Relaxed structures: GaSb

Films of GaSb with (100) faces were cut to different thicknesses. Each has the bulk's composition, and bare surfaces. The in-plane lattice was held at the bulk's, and all atoms relaxed.

The (100) surface of GaSb (I-4m2), 8.3 Å film, relaxed in PBE (VASP):
6
Lattice="5.5475 0 0 0 3.1377 0 0 0 18.5478" pbc="T T F"
Sb 2.774 1.738 6.366
Ga 0 1.766 6.786
Sb 0 0.207 9.274
Ga 2.774 1.413 9.274
Ga 0 1.766 11.762
Sb 2.774 1.738 12.181

The (100) surface of GaSb (I-4m2), 11.1 Å film, relaxed in PBE (VASP):
8
Lattice="5.5475 0 0 0 3.1377 0 0 0 21.3217" pbc="T T F"
Sb 2.774 1.96 6.057
Ga 0 1.961 6.912
Ga 2.774 0.393 8.622
Sb 0 0.392 9.443
Sb 2.774 1.961 11.879
Ga 0 1.962 12.7
Ga 2.774 0.392 14.409
Sb 0 0.391 15.265

The (100) surface of GaSb (I-4m2), 13.9 Å film, relaxed in PBE (VASP):
10
Lattice="5.5475 0 0 0 3.1377 0 0 0 24.0956" pbc="T T F"
Sb 2.774 1.688 6.388
Ga 0 1.835 6.935
Ga 2.774 1.036 9.173
Sb 0 0.204 9.423
Sb 2.774 1.74 12.048
Ga 0 2.071 12.048
Sb 0 0.204 14.673
Ga 2.774 1.036 14.923
Ga 0 1.835 17.161
Sb 2.774 1.688 17.708

The (100) surface of GaSb (I-4m2), 16.6 Å film, relaxed in PBE (VASP):
12
Lattice="5.5475 0 0 0 3.1377 0 0 0 26.8695" pbc="T T F"
Sb 2.774 1.559 6.269
Ga 0 1.744 6.906
Ga 2.774 0.936 9.032
Sb 0 0.125 9.404
Sb 2.774 1.715 11.899
Ga 0 2.549 12.204
Ga 2.774 0.981 14.665
Sb 0 0.146 14.971
Sb 2.774 1.694 17.465
Ga 0 2.505 17.838
Ga 2.774 0.175 19.964
Sb 0 3.128 20.6
